Relaxed structures from a DFT study of Be on Si's site in Si2ON2 (Cmc21)

They can include metastable forms and reference structures, such as a clean host or a free molecule. Learned potentials proposed many of the starting structures, and made any amorphous part.

A periodic cell (BeN32O16Si31, charge -2), relaxed in r2SCAN:
80
Lattice="8.8846 -5.5009 0 -8.8846 -5.5009 0 0 -5.5009 -9.712" pbc="T T T"
Si 2.86 -12.983 -9.695
Be -7.329 -10.165 -9.708
Si -1.583 -10.166 -9.711
Si 1.588 -10.18 -9.703
Si 7.413 -10.154 -9.698
Si 2.831 -7.38 -9.694
O -4.442 -12.618 -9.49
O 4.44 -12.543 -9.502
O -0.002 -9.86 -9.477
O 0.034 -15.325 -9.426
N 2.545 -14.454 -8.97
N -2.508 -14.447 -8.966
N -6.952 -11.69 -8.962
N -1.957 -11.681 -8.961
N 1.946 -11.691 -8.957
N 6.944 -11.678 -8.957
N -2.508 -8.922 -8.957
N 2.513 -8.945 -8.961
Si -1.573 -11.826 -7.292
Si 1.586 -11.842 -7.287
Si -6.027 -9.09 -7.342
Si -2.886 -9.07 -7.282
Si 2.856 -9.068 -7.285
Si 6.011 -9.08 -7.3
Si -1.554 -6.318 -7.295
Si 1.579 -6.304 -7.342
O -0.001 -12.136 -7.042
O -4.442 -9.388 -6.989
O 4.438 -9.383 -7.025
O 0.004 -6.628 -6.992
N -2.49 -13.071 -6.532
N 2.487 -13.085 -6.521
N -6.917 -10.325 -6.519
N -1.95 -10.317 -6.534
N 1.956 -10.33 -6.525
N 6.921 -10.319 -6.523
N -2.485 -7.563 -6.529
N 2.469 -7.572 -6.521
Si -1.569 -10.175 -4.861
Si -6.033 -7.437 -4.855
Si -2.872 -7.426 -4.86
Si 2.855 -7.439 -4.858
Si 6.012 -7.422 -4.861
Si -1.573 -4.672 -4.859
Si 1.589 -4.686 -4.866
Si 1.59 -10.188 -4.842
O 0.004 -9.856 -4.634
O -4.447 -7.119 -4.615
O 4.439 -7.103 -4.63
O 0.004 -4.367 -4.616
N -1.957 -11.678 -4.103
N 1.936 -11.704 -4.102
N -6.391 -8.945 -4.091
N -2.483 -8.93 -4.098
N 2.502 -8.939 -4.096
N 6.397 -8.927 -4.098
N -1.96 -6.177 -4.096
N 1.952 -6.187 -4.092
Si -2.853 -9.093 -2.419
Si 2.814 -9.116 -2.386
Si -7.307 -6.285 -2.392
Si -1.574 -6.323 -2.425
Si 1.595 -6.332 -2.417
Si 7.327 -6.33 -2.424
Si -2.89 -3.569 -2.426
Si 2.865 -3.563 -2.415
O -0.001 -12.214 -2.234
O -4.435 -9.399 -2.201
O 4.43 -9.386 -2.202
O 0.003 -6.622 -2.197
N -1.932 -10.327 -1.667
N 1.898 -10.313 -1.683
N -6.387 -7.568 -1.669
N -2.482 -7.575 -1.674
N 2.509 -7.56 -1.676
N 6.389 -7.567 -1.673
N -1.961 -4.815 -1.671
N 1.951 -4.816 -1.668
Si -2.878 -7.44 -0.001
Si -2.882 -1.895 -0.001

A periodic cell (BeN32O16Si31, atomic moments summing to 1.4 μB), relaxed in r2SCAN:
80
Lattice="8.8846 -5.5009 0 -8.8846 -5.5009 0 0 -5.5009 -9.712" pbc="T T T"
Si 2.861 -12.951 -9.699
Si -2.846 -12.932 -9.709
Be -7.331 -10.157 -9.677
Si -1.577 -10.169 -9.708
Si 1.569 -10.183 -9.707
Si 2.889 -7.434 -9.702
O 0.031 -15.414 -9.515
O -4.427 -12.622 -9.467
O 4.434 -12.597 -9.503
O -0.002 -9.847 -9.472
N -2.471 -14.433 -8.959
N -1.945 -11.677 -8.954
N 1.938 -11.694 -8.955
N 6.912 -11.674 -8.962
N -2.498 -8.926 -8.958
N 2.495 -8.939 -8.957
N 2.49 -14.439 -8.943
N -6.867 -11.662 -8.947
Si -1.575 -11.827 -7.282
Si 1.573 -11.837 -7.282
Si -6.022 -9.082 -7.294
Si -2.873 -9.073 -7.286
Si 2.872 -9.078 -7.281
Si 6.027 -9.082 -7.295
Si -1.57 -6.323 -7.305
Si 1.586 -6.308 -7.284
O 4.447 -9.399 -7.057
O 0.012 -6.658 -7.101
O -0.002 -12.137 -7.028
O -4.443 -9.395 -7.033
N -2.498 -13.072 -6.53
N 2.486 -13.076 -6.52
N -6.927 -10.32 -6.509
N -1.951 -10.317 -6.529
N 1.953 -10.324 -6.525
N 6.944 -10.322 -6.528
N -2.482 -7.567 -6.53
N 2.493 -7.569 -6.523
Si -1.58 -10.173 -4.859
Si 1.571 -10.18 -4.857
Si -6.015 -7.426 -4.859
Si -2.867 -7.423 -4.862
Si 2.862 -7.415 -4.855
Si 6.01 -7.428 -4.861
Si -1.577 -4.675 -4.857
Si 1.568 -4.669 -4.849
O -0.001 -9.857 -4.61
O -4.442 -7.099 -4.617
O 4.436 -7.11 -4.605
O -0.006 -4.349 -4.601
N -1.957 -11.684 -4.107
N 1.941 -11.691 -4.101
N -6.396 -8.927 -4.091
N -2.5 -8.932 -4.101
N 2.481 -8.927 -4.096
N 6.377 -8.938 -4.101
N -1.949 -6.182 -4.099
N 1.944 -6.177 -4.092
Si -2.869 -9.076 -2.426
Si 2.88 -9.045 -2.435
Si -7.33 -6.353 -2.436
Si -1.579 -6.326 -2.428
Si 1.565 -6.321 -2.424
Si 7.287 -6.318 -2.432
Si -2.87 -3.583 -2.426
Si 2.87 -3.577 -2.427
O -0.013 -12.119 -2.193
O -4.446 -9.385 -2.18
O 4.432 -9.416 -2.173
O -0.005 -6.638 -2.183
N -1.968 -10.323 -1.677
N 1.985 -10.336 -1.653
N -6.392 -7.558 -1.662
N -2.495 -7.568 -1.673
N 2.483 -7.568 -1.672
N 6.385 -7.574 -1.678
N -1.953 -4.82 -1.668
N 1.945 -4.813 -1.669
Si 7.367 -4.67 -0.009
Si -2.877 -1.914 -0.003

A periodic cell (BeN32O16Si31, charge +2), relaxed in r2SCAN:
80
Lattice="8.8846 -5.5009 0 -8.8846 -5.5009 0 0 -5.5009 -9.712" pbc="T T T"
O 4.463 -12.389 -9.608
Si 1.498 -10.08 -9.597
O -0.05 -9.739 -9.589
O 0.048 -15.171 -9.52
O -4.452 -12.545 -9.464
N -2.483 -14.374 -8.985
N -1.972 -11.6 -8.991
N 6.977 -11.595 -9.003
N -2.536 -8.834 -9.02
N 1.944 -11.602 -8.902
N 2.413 -8.811 -8.865
N -6.518 -10.172 -8.806
N -6.61 -11.436 -8.674
Si -2.895 -9.025 -7.351
Si 1.563 -11.887 -7.257
Si -1.601 -11.769 -7.316
Si 6.057 -9.04 -7.312
Si -1.56 -6.29 -7.338
O -4.496 -9.424 -7.231
Si -6.097 -9.305 -7.163
Si 2.91 -9.132 -7.218
O 0.039 -6.714 -7.219
O -0.028 -12.106 -7.084
O 4.488 -9.432 -7.095
Si 1.599 -6.423 -7.034
N -2.532 -13.011 -6.561
N 7.027 -10.271 -6.56
N -1.967 -10.249 -6.573
N -6.512 -7.752 -6.568
N -2.522 -7.517 -6.583
N 2.023 -10.408 -6.493
N 2.52 -7.665 -6.403
N 1.943 -4.957 -6.282
Si -1.543 -10.12 -4.901
Si -6.077 -7.54 -4.867
Si -2.906 -7.406 -4.903
Si 6.021 -7.36 -4.877
Si -1.607 -4.642 -4.861
Si 1.604 -10.231 -4.828
O 0.041 -9.814 -4.66
Si 2.919 -7.49 -4.743
O -4.506 -7.196 -4.707
Si 1.517 -4.758 -4.666
O 4.452 -7.027 -4.548
O -0.039 -4.399 -4.467
N 1.892 -11.798 -4.141
N -1.908 -11.63 -4.149
N 2.575 -9.017 -4.059
N -2.475 -8.89 -4.133
N 6.357 -8.885 -4.142
N -2.036 -6.144 -4.129
N -6.398 -9.028 -3.995
N 1.895 -6.3 -3.995
Si -2.813 -9.044 -2.457
Si -7.333 -6.407 -2.455
Si -1.679 -6.264 -2.457
Si 7.348 -6.274 -2.476
Si -2.874 -3.493 -2.463
Si 2.899 -9.196 -2.388
Si 1.447 -6.504 -2.39
Si 2.955 -3.672 -2.359
O -0.009 -12.228 -2.192
O -4.368 -9.449 -2.147
O 4.469 -9.32 -2.102
O -0.11 -6.589 -2.129
N 1.979 -10.442 -1.763
N -1.849 -10.252 -1.719
N -2.564 -7.516 -1.698
N 6.38 -7.481 -1.735
N -1.981 -4.751 -1.721
N -6.452 -7.686 -1.63
N 2.355 -7.717 -1.556
N 2.22 -5.093 -1.46
Be 1.328 -9.785 -0.502
Si 2.995 -6.614 -0.417
Si -1.638 -4.598 -0.058
Si -2.829 -1.811 -0.072
Si -1.498 -10.075 -0.035
Si -2.86 -7.373 -0.017
Si 2.903 -1.906 -0.024

A periodic cell (BeN32O16Si31, charge -1, atomic moments summing to 0.7 μB), relaxed in r2SCAN:
80
Lattice="8.8846 -5.5009 0 -8.8846 -5.5009 0 0 -5.5009 -9.712" pbc="T T T"
Si 1.579 -10.179 -9.71
Si 7.386 -10.17 -9.703
Si 2.866 -7.405 -9.704
O -4.43 -12.622 -9.475
O 4.435 -12.596 -9.488
O 0 -9.851 -9.473
O 0.031 -15.403 -9.421
N -2.48 -14.436 -8.959
N 2.485 -14.435 -8.952
N -1.947 -11.678 -8.958
N 1.94 -11.693 -8.955
N 6.918 -11.679 -8.955
N -2.5 -8.928 -8.96
N 2.504 -8.941 -8.959
N -6.888 -11.666 -8.946
Si -1.574 -11.824 -7.286
Si 1.578 -11.832 -7.281
Si -6.033 -9.088 -7.304
Si -2.878 -9.073 -7.288
Si 2.867 -9.072 -7.284
Si 6.022 -9.078 -7.294
Si -1.571 -6.324 -7.296
Si 1.574 -6.31 -7.313
O -0.001 -6.652 -7.052
O -0.002 -12.134 -7.036
O -4.447 -9.397 -7.039
O 4.446 -9.386 -7.044
N -2.49 -13.07 -6.53
N 2.483 -13.078 -6.522
N -6.932 -10.324 -6.515
N -1.955 -10.317 -6.53
N 1.957 -10.323 -6.525
N 6.931 -10.322 -6.525
N -2.493 -7.568 -6.527
N 2.483 -7.568 -6.526
Si -1.572 -10.174 -4.858
Si -6.03 -7.428 -4.852
Si -2.873 -7.425 -4.856
Si 2.861 -7.428 -4.856
Si 6.013 -7.421 -4.859
Si -1.576 -4.673 -4.858
Si 1.576 -4.678 -4.855
Si 1.583 -10.18 -4.846
O 0.002 -9.854 -4.63
O -4.448 -7.11 -4.617
O 4.44 -7.099 -4.626
O -0.002 -4.357 -4.609
N -1.954 -11.679 -4.101
N 1.937 -11.693 -4.101
N -6.392 -8.937 -4.093
N -2.491 -8.932 -4.099
N 2.497 -8.932 -4.1
N 6.389 -8.93 -4.102
N -1.954 -6.18 -4.099
N 1.947 -6.183 -4.096
Si -2.859 -9.085 -2.421
Si 2.837 -9.104 -2.403
Si -7.309 -6.288 -2.399
Si -1.573 -6.325 -2.428
Si 1.583 -6.331 -2.424
Si 7.321 -6.325 -2.426
Si -2.882 -3.572 -2.429
Si 2.866 -3.569 -2.42
O 0 -12.178 -2.213
O -4.44 -9.389 -2.189
O 4.436 -9.388 -2.191
O 0.001 -6.634 -2.19
N -1.941 -10.323 -1.669
N 1.929 -10.313 -1.675
N -6.396 -7.567 -1.664
N -2.486 -7.571 -1.674
N 2.505 -7.561 -1.682
N 6.393 -7.569 -1.675
N -1.954 -4.816 -1.675
N 1.949 -4.817 -1.67
Si 2.857 -7.452 -0.002
Si -2.858 -7.433 0
Be -7.333 -4.667 -0.006
Si -1.576 -4.668 -0.003
Si -2.877 -1.911 -0.006

A periodic cell (BeN32O16Si31, charge +1, atomic moments summing to 0.7 μB), relaxed in r2SCAN:
80
Lattice="8.8846 -5.5009 0 -8.8846 -5.5009 0 0 -5.5009 -9.712" pbc="T T T"
Si -2.84 -12.929 -9.708
O 0.055 -15.373 -9.515
O -4.432 -12.609 -9.453
O 4.438 -12.647 -9.491
O 0.002 -9.849 -9.471
N -2.463 -14.429 -8.961
N -1.945 -11.676 -8.954
N 6.922 -11.666 -8.969
N -2.477 -8.923 -8.962
N 2.498 -8.948 -8.956
N 2.484 -14.425 -8.942
N -6.862 -11.68 -8.942
N 1.94 -11.692 -8.95
Si -1.584 -11.826 -7.28
Si 1.562 -11.828 -7.271
Si -2.856 -9.072 -7.296
Si 2.882 -9.084 -7.275
Si 6.036 -9.079 -7.295
Si -1.585 -6.321 -7.305
Si 1.572 -6.323 -7.262
Si -6.02 -9.077 -7.246
O -4.447 -9.41 -7.111
O 4.455 -9.401 -7.062
O 0.003 -6.667 -7.122
O -0.007 -12.141 -7.034
N -2.501 -13.071 -6.524
N 2.484 -13.072 -6.519
N -6.938 -10.32 -6.512
N -1.957 -10.317 -6.525
N 1.954 -10.32 -6.522
N 6.948 -10.322 -6.526
N -2.498 -7.565 -6.531
N 2.491 -7.571 -6.521
Si -1.585 -10.17 -4.852
Si 1.561 -10.176 -4.854
Si -6.017 -7.422 -4.852
Si -2.871 -7.421 -4.856
Si 6.013 -7.426 -4.853
Si -1.583 -4.673 -4.852
Si 2.869 -7.415 -4.849
Si 1.557 -4.667 -4.839
O -0.006 -9.847 -4.606
O -4.449 -7.098 -4.616
O 4.436 -7.107 -4.594
O -0.009 -4.347 -4.598
N -1.949 -11.683 -4.104
N 1.934 -11.693 -4.105
N -6.395 -8.93 -4.093
N -2.508 -8.93 -4.099
N 2.483 -8.927 -4.096
N 6.374 -8.938 -4.097
N -1.953 -6.181 -4.1
N 1.939 -6.178 -4.096
Si -2.869 -9.076 -2.423
Si 2.886 -9.051 -2.441
Si -7.332 -6.358 -2.445
Si -1.586 -6.326 -2.429
Si 1.549 -6.322 -2.433
Si 7.291 -6.312 -2.431
Si -2.866 -3.579 -2.424
Si 2.875 -3.591 -2.432
O -0.009 -12.11 -2.169
O -4.447 -9.393 -2.169
O 4.433 -9.403 -2.153
O -0.012 -6.648 -2.182
N -1.957 -10.316 -1.675
N 1.999 -10.348 -1.663
N -6.394 -7.567 -1.665
N -2.503 -7.565 -1.672
N 2.471 -7.572 -1.675
N 6.391 -7.57 -1.679
N -1.955 -4.821 -1.669
N 1.94 -4.819 -1.671
Si 2.868 -7.395 -0.012
Be -7.341 -4.678 -0.013
Si -1.573 -4.672 -0.001
Si 1.56 -4.68 -0.002
Si 7.379 -4.658 -0.011
Si 2.906 -1.964 0
Si -2.851 -1.918 -0.008

A periodic cell (BeN32O16Si31, charge +1, atomic moments summing to 2.1 μB), relaxed in r2SCAN:
80
Lattice="8.8846 -5.5009 0 -8.8846 -5.5009 0 0 -5.5009 -9.712" pbc="T T T"
Si -2.835 -12.929 -9.707
Be -7.307 -10.198 -9.7
O 0.07 -15.422 -9.499
O 4.435 -12.657 -9.48
O -0.01 -9.848 -9.472
O -4.428 -12.635 -9.448
N -2.441 -14.425 -8.955
N 1.931 -11.692 -8.953
N 6.915 -11.666 -8.966
N -2.485 -8.921 -8.96
N 2.477 -8.945 -8.955
N 2.489 -14.425 -8.938
N -6.841 -11.679 -8.933
N -1.953 -11.67 -8.949
Si -1.581 -11.824 -7.278
Si 1.565 -11.824 -7.27
Si -2.861 -9.072 -7.295
Si 2.875 -9.084 -7.279
Si 6.034 -9.078 -7.294
Si -1.584 -6.322 -7.304
Si 1.573 -6.325 -7.257
Si -6.025 -9.07 -7.233
O -4.453 -9.411 -7.114
O 4.45 -9.401 -7.083
O 0.004 -6.671 -7.126
O -0.004 -12.134 -7.032
N -2.5 -13.07 -6.527
N 2.481 -13.069 -6.512
N -6.945 -10.316 -6.514
N -1.962 -10.316 -6.525
N 1.953 -10.32 -6.52
N 6.945 -10.322 -6.528
N -2.498 -7.566 -6.534
N 2.501 -7.568 -6.523
Si -1.583 -10.168 -4.855
Si 1.564 -10.172 -4.853
Si -2.87 -7.421 -4.859
Si 2.871 -7.412 -4.851
Si 6.012 -7.423 -4.857
Si -1.586 -4.672 -4.855
Si -6.015 -7.416 -4.845
Si 1.553 -4.665 -4.838
O -0.005 -9.847 -4.611
O -4.445 -7.093 -4.617
O 4.439 -7.101 -4.601
O -0.013 -4.341 -4.601
N -1.953 -11.68 -4.105
N 1.93 -11.689 -4.101
N -6.393 -8.928 -4.096
N -2.508 -8.93 -4.1
N 2.486 -8.924 -4.099
N 6.37 -8.935 -4.1
N -1.95 -6.181 -4.102
N 1.939 -6.177 -4.101
Si -2.864 -9.074 -2.422
Si 2.886 -9.046 -2.446
Si -7.335 -6.361 -2.442
Si -1.588 -6.324 -2.43
Si 1.548 -6.322 -2.437
Si 7.291 -6.311 -2.433
Si -2.868 -3.578 -2.427
Si 2.879 -3.592 -2.432
O -0.012 -12.119 -2.176
O -4.441 -9.393 -2.169
O 4.432 -9.406 -2.155
O -0.014 -6.642 -2.182
N -1.945 -10.312 -1.674
N 2.007 -10.348 -1.66
N -6.397 -7.569 -1.667
N -2.504 -7.562 -1.672
N 2.473 -7.569 -1.675
N 6.381 -7.565 -1.682
N -1.954 -4.816 -1.672
N 1.944 -4.822 -1.671
Si 2.864 -7.391 -0.015
Si -1.583 -4.67 -0.002
Si 1.548 -4.678 -0.005
Si 7.388 -4.664 -0.007
Si 2.907 -1.971 -0.007
Si -2.855 -1.917 -0.008

A periodic cell (BeN64O32Si63, charge -2), relaxed in r2SCAN:
160
Lattice="-8.8846 0 9.712 8.8846 0 9.712 -8.8846 11.0019 0" pbc="T T T"
N -6.36 7.55 0.745
Si -2.867 1.918 2.417
Si -1.566 4.669 2.423
Si -6.016 7.439 2.419
Si -10.435 10.181 2.421
Si -7.308 10.196 2.368
O -4.44 7.1 2.679
O -8.881 9.858 2.722
N -1.951 0.681 3.189
N 1.961 0.678 3.188
N -2.494 3.431 3.18
N -6.932 6.181 3.18
N -6.399 8.931 3.186
Si 1.583 0.82 4.838
Si -11.753 9.081 4.85
Si -6.024 9.08 4.844
Si -1.567 0.828 4.855
Si -6.011 3.566 4.868
Si -2.867 3.574 4.853
Si -7.303 6.326 4.853
Si -1.568 6.327 4.853
O 0.007 1.143 5.109
O -4.436 3.913 5.091
O -8.88 6.649 5.094
O -4.445 9.393 5.1
N -6.371 2.064 5.61
N -2.492 2.07 5.612
N 2.5 2.06 5.62
N -6.935 4.82 5.608
N -1.939 4.817 5.608
N -6.387 7.569 5.612
N -2.491 7.569 5.61
N -10.832 10.32 5.614
N -6.936 10.318 5.621
Si -6.061 1.884 7.327
Si -2.887 1.924 7.284
Si 2.878 1.92 7.286
Si -7.291 4.662 7.289
Si -1.569 4.669 7.283
Si 1.582 4.67 7.282
Si -11.754 7.422 7.281
Si -6.015 7.423 7.283
Si -2.865 7.429 7.286
Si -10.46 10.179 7.287
Si -7.308 10.176 7.287
Si -1.553 10.173 7.29
O -4.448 1.611 7.517
O 4.452 1.599 7.532
O 0.006 4.348 7.524
O -8.877 4.361 7.516
O -4.439 7.1 7.523
O -8.884 9.859 7.534
N -6.985 0.69 8.016
N -1.948 0.686 8.042
N 1.95 0.682 8.047
N -6.362 3.446 8.032
N -2.487 3.43 8.04
N 2.501 3.428 8.045
N -10.826 6.182 8.037
N -6.939 6.187 8.035
N -1.939 6.182 8.036
N 1.952 6.176 8.035
N -11.374 8.928 8.038
N -6.384 8.933 8.043
N -2.504 8.936 8.039
Be -7.336 0.838 9.716
Si -1.584 0.832 9.717
Si 1.572 0.826 9.718
Si 7.409 0.847 9.725
Si -6.016 3.523 9.728
Si -11.748 3.562 9.715
Si -2.885 3.589 9.71
Si 2.874 3.575 9.717
Si -10.451 6.326 9.71
Si -7.303 6.315 9.711
Si -1.564 6.329 9.71
Si 1.59 6.332 9.71
Si -14.932 9.122 9.727
Si -11.763 9.077 9.71
Si -6.013 9.078 9.716
Si -2.859 9.093 9.716
O -4.437 3.965 9.932
O -13.323 9.378 9.944
O -0.004 1.149 9.958
O -8.86 1.181 10.004
O 4.446 3.905 9.953
O 0.01 6.645 9.95
O -8.879 6.654 9.951
O -4.441 9.397 9.959
N -6.332 2.059 10.458
N -2.51 2.075 10.471
N 2.498 2.066 10.474
N 6.367 2.055 10.46
N -10.828 4.818 10.464
N -6.934 4.819 10.462
N -1.931 4.817 10.465
N 1.943 4.812 10.465
N -11.371 7.569 10.469
N -6.386 7.569 10.466
N -2.491 7.569 10.463
N -15.838 10.302 10.463
N -10.831 10.319 10.468
N -6.941 10.318 10.474
N -1.944 10.324 10.471
Si -6.023 1.911 12.083
Si -2.886 1.922 12.148
Si -7.299 4.653 12.129
Si -1.567 4.672 12.138
Si 1.582 4.673 12.14
Si -11.756 7.424 12.139
Si -6.013 7.417 12.139
Si -2.863 7.43 12.136
Si -10.458 10.178 12.141
Si 2.869 1.921 12.151
Si -7.309 10.172 12.151
O -4.44 1.608 12.443
O 4.442 1.602 12.391
O -8.881 4.361 12.387
O 0.007 4.351 12.384
O -4.437 7.099 12.378
O -8.885 9.846 12.381
N -1.938 0.685 12.893
N 1.945 0.679 12.901
N -6.387 3.425 12.903
N -2.489 3.434 12.898
N 2.503 3.434 12.899
N -10.829 6.181 12.893
N -6.933 6.173 12.892
N -1.94 6.184 12.891
N -11.379 8.932 12.896
N -6.383 8.926 12.894
N -2.494 8.936 12.892
Si -1.567 0.826 14.57
Si 1.585 0.819 14.591
Si -6.014 3.561 14.561
Si -2.868 3.573 14.571
Si -7.301 6.319 14.564
Si -1.568 6.328 14.565
Si -11.755 9.082 14.57
Si -6.025 9.076 14.577
O 0.003 1.155 14.797
O -4.439 3.898 14.82
O -8.878 6.645 14.806
O -4.443 9.394 14.805
N -2.492 2.068 15.328
N -6.934 4.811 15.322
N -1.944 4.82 15.322
N -6.378 7.556 15.32
N -2.491 7.57 15.32
N -10.833 10.322 15.323
N -6.958 10.299 15.316
Si -2.85 1.908 17.009
Si -1.564 4.67 16.996
Si -6.016 7.439 17.003
Si -7.31 10.216 17.034
O -4.439 7.09 17.229
O -8.885 9.784 17.203
N -6.38 8.933 17.75
N -1.928 0.673 17.756
N -2.492 3.432 17.75

A periodic cell (BeN64O32Si63, atomic moments summing to 1.4 μB), relaxed in r2SCAN:
160
Lattice="-8.8846 0 9.712 8.8846 0 9.712 -8.8846 11.0019 0" pbc="T T T"
N -6.394 7.575 0.755
Si -2.858 1.916 2.415
Si -1.572 4.668 2.425
Si -6.019 7.43 2.435
Si -7.294 10.196 2.428
O -8.867 9.841 2.614
O -4.444 7.103 2.662
N -1.934 0.677 3.179
N 1.953 0.682 3.205
N -2.496 3.427 3.182
N -6.942 6.184 3.183
N -6.388 8.937 3.194
Si -6.017 3.581 4.85
Si -11.747 9.078 4.849
Si -1.57 0.822 4.851
Si 1.574 0.828 4.866
Si -2.869 3.571 4.852
Si -7.314 6.331 4.857
Si -1.574 6.325 4.854
Si -6.015 9.079 4.864
O -0.001 1.149 5.111
O -4.444 3.892 5.103
O -8.886 6.653 5.1
O -4.441 9.399 5.105
N -6.392 2.067 5.608
N -2.504 2.059 5.609
N 2.492 2.072 5.62
N -6.943 4.817 5.607
N -1.945 4.813 5.608
N -6.387 7.566 5.614
N -2.501 7.564 5.609
N -10.825 10.317 5.611
N -6.94 10.318 5.619
Si -6.001 1.943 7.275
Si -2.864 1.914 7.283
Si 2.865 1.925 7.289
Si -7.317 4.673 7.281
Si -1.574 4.671 7.281
Si 1.571 4.675 7.287
Si -11.747 7.422 7.283
Si -6.015 7.419 7.287
Si -2.871 7.422 7.283
Si -10.452 10.171 7.283
Si -7.31 10.173 7.29
Si -1.594 10.185 7.281
O -4.445 1.576 7.535
O 4.435 1.605 7.529
O -8.887 4.347 7.522
O -0.002 4.35 7.531
O -4.443 7.094 7.528
O -8.882 9.847 7.534
N -1.941 0.678 8.04
N 1.941 0.682 8.043
N -6.389 3.429 8.033
N -2.499 3.425 8.033
N 2.496 3.436 8.044
N -10.826 6.18 8.037
N -6.941 6.177 8.038
N -1.944 6.18 8.036
N 1.944 6.191 8.039
N -11.376 8.931 8.037
N -6.388 8.928 8.041
N -2.498 8.931 8.036
N -6.897 0.661 8.051
Be -7.339 0.849 9.748
Si -1.57 0.828 9.715
Si 1.573 0.826 9.714
Si 7.369 0.834 9.701
Si -6.015 3.546 9.723
Si -11.749 3.568 9.713
Si -2.87 3.577 9.707
Si 2.874 3.578 9.715
Si -10.454 6.321 9.711
Si -7.31 6.314 9.713
Si -1.576 6.329 9.71
Si 1.569 6.327 9.712
Si -14.882 9.081 9.719
Si -11.735 9.075 9.711
Si -6.018 9.07 9.713
Si -2.872 9.085 9.711
O -8.853 1.107 9.901
O -4.44 3.908 9.929
O 0.002 1.154 9.959
O 4.445 3.897 9.96
O -8.881 6.645 9.954
O -0.001 6.651 9.956
O -13.311 9.394 9.95
O -4.448 9.393 9.954
N -6.395 2.061 10.482
N -2.5 2.067 10.465
N 2.5 2.067 10.467
N 6.397 2.063 10.46
N -10.828 4.816 10.465
N -6.937 4.803 10.469
N -1.943 4.816 10.463
N 1.947 4.822 10.467
N -11.374 7.566 10.466
N -6.386 7.558 10.466
N -2.5 7.569 10.463
N -15.755 10.346 10.478
N -10.82 10.319 10.467
N -6.944 10.314 10.466
N -1.961 10.326 10.459
Si -6.023 1.919 12.135
Si -2.877 1.922 12.139
Si 2.88 1.921 12.137
Si -7.31 4.662 12.145
Si -1.574 4.67 12.137
Si 1.572 4.673 12.139
Si -11.752 7.421 12.138
Si -6.011 7.415 12.137
Si -2.864 7.425 12.137
Si -10.455 10.173 12.142
Si -7.31 10.168 12.138
Si -1.563 10.177 12.117
O -4.444 1.594 12.392
O 4.451 1.596 12.38
O 0 4.347 12.38
O -8.885 4.352 12.389
O -4.437 7.102 12.386
O -8.883 9.849 12.389
N -1.941 0.683 12.891
N 1.952 0.678 12.891
N -6.39 3.429 12.908
N -2.502 3.433 12.893
N 2.501 3.432 12.891
N -10.831 6.179 12.894
N -6.938 6.178 12.895
N -1.94 6.181 12.891
N -11.384 8.931 12.893
N -6.382 8.928 12.889
N -2.481 8.933 12.891
Si -1.576 0.828 14.567
Si 1.571 0.82 14.56
Si -6.016 3.577 14.573
Si -2.873 3.577 14.566
Si -7.313 6.325 14.566
Si -1.573 6.327 14.565
Si -11.755 9.075 14.566
Si -6.01 9.073 14.558
O 0.001 1.146 14.815
O -4.444 3.904 14.817
O -8.885 6.65 14.813
O -4.438 9.401 14.806
N -2.502 2.068 15.32
N -6.939 4.822 15.329
N -1.944 4.818 15.319
N -6.385 7.569 15.322
N -2.499 7.568 15.321
N -10.832 10.318 15.315
N -6.946 10.307 15.311
Si -2.875 1.922 16.997
Si -1.576 4.668 16.993
Si -6.009 7.422 16.991
Si -7.328 10.154 16.982
O -4.439 7.109 17.243
O -8.895 9.878 17.227
N -1.964 0.68 17.743
N -2.505 3.434 17.748
N -6.386 8.944 17.754
